Relaxed structures: RhCu3

Hydrostatic pressure was applied to RhCu3. The atoms and the lattice relaxed at each pressure.

RhCu3 (Cmme), unstable to distortion according to a learned potential, relaxed in PBEsol (GPAW):
{"group": "Cmme", "cell": {"a": 2.658, "b": 4.354, "c": 17.057}, "sites": [["Cu", "4g", 0, 0.25, 0.1822], ["Cu", "4g", 0, 0.25, 0.6968], ["Cu", "4g", 0, 0.25, 0.9392], ["Rh", "4g", 0, 0.25, 0.4323]]}

RhCu3 (Cmme), at 2 GPa, relaxed in PBEsol (GPAW):
{"group": "Cmme", "cell": {"a": 2.653, "b": 4.335, "c": 16.978}, "sites": [["Cu", "4g", 0, 0.25, 0.182], ["Cu", "4g", 0, 0.25, 0.6971], ["Cu", "4g", 0, 0.25, 0.9393], ["Rh", "4g", 0, 0.25, 0.4321]]}

RhCu3 (Cmme), at 4 GPa, relaxed in PBEsol (GPAW):
{"group": "Cmme", "cell": {"a": 2.649, "b": 4.317, "c": 16.904}, "sites": [["Cu", "4g", 0, 0.25, 0.1818], ["Cu", "4g", 0, 0.25, 0.6974], ["Cu", "4g", 0, 0.25, 0.9393], ["Rh", "4g", 0, 0.25, 0.4319]]}

RhCu3 (Cmme), at 6 GPa, relaxed in PBEsol (GPAW):
{"group": "Cmme", "cell": {"a": 2.645, "b": 4.3, "c": 16.834}, "sites": [["Cu", "4g", 0, 0.25, 0.1816], ["Cu", "4g", 0, 0.25, 0.6976], ["Cu", "4g", 0, 0.25, 0.9394], ["Rh", "4g", 0, 0.25, 0.4318]]}
